Crystal record: Mg3AlSc2Cd2 (Immm)

Mg3AlSc2Cd2 was built from Mg2ScZn (I4/mmm) by replacing Zn by Cd, then replacing 25% of the Mg by Al in an ordered pattern.

We optimised the atoms and lattice with plane-wave r2SCAN in VASP, keeping the symmetry. For comparison we relaxed it with PBEsol (VASP), the machine-learned potential PET-OMAD-S and r2SCAN-L (VASP).

Computing times, on virtual CPUs of a shared Intel Xeon server
Method | k-points | One run
r2SCAN (VASP) | 7×7×7 | not given
r2SCAN (GPAW) | 7×7×7 | 9.4 min on 8 CPUs
PBEsol (VASP) | 7×7×7 | not given
r2SCAN-L (VASP) | 7×7×7 | not given
LAK (VASP) | 7×7×7 | not given
PET-OMAD-S | n/a | under 1 s on 1 CPU
One run is the wall time to compute the 8-atom cell from scratch, at fixed geometry with those k-points, plus any analysis of its bands, orbitals and charges, which differs between methods.

r2SCAN-L is an orbital-free form of r2SCAN, which takes the density's Laplacian in place of the kinetic energy density. The density of states is a broadened average over interpolated bands, and can be 20% or more from the value at the Fermi level itself.

The crystal is orthorhombic (Immm). Its primitive cell in JSON:
{"lattice_angstrom": [[0.0, -4.616, 0.0], [-4.7107, 0.0, 0.0], [2.3553, -2.308, -7.6485]], "species": ["Al", "Mg", "Mg", "Mg", "Sc", "Sc", "Cd", "Cd"], "fractional": [[0.5, 0.0, 0.0], [0.0, 0.5, 0.0], [0.3711, 0.6289, 0.2578], [0.6289, 0.3711, 0.7422], [0.1255, 0.8745, 0.7489], [0.8745, 0.1255, 0.2511], [0.7535, 0.7465, 0.493], [0.2465, 0.2535, 0.507]]}

Method | Formation energy (eV/atom) | Volume per atom (Å³) | Bulk modulus (GPa) | Density of states within 0.4 eV of E_F (states/eV per atom)
r2SCAN | −0.232 | 20.79 | n/a | 0.44
PBEsol | −0.226 | 20.39 | n/a | 0.49
PET-OMAD-S | −0.215 | 20.40 | 57 | n/a
r2SCAN-L | −0.200 | 20.60 | n/a | 0.50

It has no band gap in r2SCAN, and the states at the Fermi level are mainly Sc d.

At 0 K, PET-OMAD-S finds no imaginary vibration in a supercell of 64 atoms.